Monoclinic SrAuS2 from first principles

SrAuS2 was derived from SrAuO2 (C2/m) by replacing O by S.

HSE06: hybrid DFT (VASP), gave the structure
r2SCAN: meta-GGA DFT (VASP), relaxed for itself
MACE-MPA-0: machine-learned potential, relaxed for itself
SCAN: meta-GGA DFT (VASP), at the HSE06 geometry

Computing times, on virtual CPUs of a shared Intel Xeon server
Method | k-points | One run
HSE06 (VASP) | 2×2×4 | 4.9 min on 4 CPUs
r2SCAN (VASP) | 4×4×6 | 4.2 min on 1 CPU
SCAN (VASP) | 4×4×6 | 4.9 min on 1 CPU
MGGAC (VASP) | 4×4×6 | 4.1 min on 1 CPU
LC-ωPBE (VASP) | 2×2×4 | 3.3 min on 4 CPUs
MACE-MPA-0 | n/a | under 1 s on 1 CPU
One run is the wall time to compute the 8-atom cell from scratch, at fixed geometry with those k-points, plus any analysis of its bands, orbitals and charges, which differs between methods. Semilocal runs correct the energies, forces and stresses of HSE06 (VASP) for a coarse k-mesh, and a single run's time leaves them out.

The formation energy's elemental references include the S8 molecule. The HSE06 k-mesh is coarse, which can put its gap about 0.05 eV off.

The crystal is monoclinic (C2/m). Its primitive cell in fractional coordinates:
a, b, c = 7.029, 7.029, 4.292 Å; α, β, γ = 90.25°, 90.25°, 109.92°
S 0.7935 0.2065 0.5
S 0.2065 0.7935 0.5
S 0.2576 0.2576 0.7883
S 0.7424 0.7424 0.2117
Sr 0 0.5 0
Sr 0.5 0 0
Au 0 0 0.5
Au 0.5 0.5 0.5

Sr has 6 S at 2.98 to 3.02 Å.

Band gap (eV): HSE06 gives 1.56, r2SCAN gives 0.83, SCAN gives 0.94
Formation energy (eV/atom): HSE06 gives −1.159, r2SCAN gives −1.266, MACE-MPA-0 gives −1.062
Volume per atom (Å³): HSE06 gives 24.92, r2SCAN gives 24.88, MACE-MPA-0 gives 25.47
Bulk modulus (GPa): MACE-MPA-0 gives 45
Harmonic-mean electron mass (m_e): r2SCAN gives 0.252

In HSE06 the gap is indirect; the valence edge is mainly S p; the conduction edge is mainly Au d and S p. LC-ωPBE typically makes a semiconductor's gap 4.5 eV too wide. The hybrid LC-ωPBE in the program VASP disagrees on the band gap, giving 6.12 eV.

At 0 K, MACE-MPA-0 finds no imaginary vibration in a supercell of 16 atoms.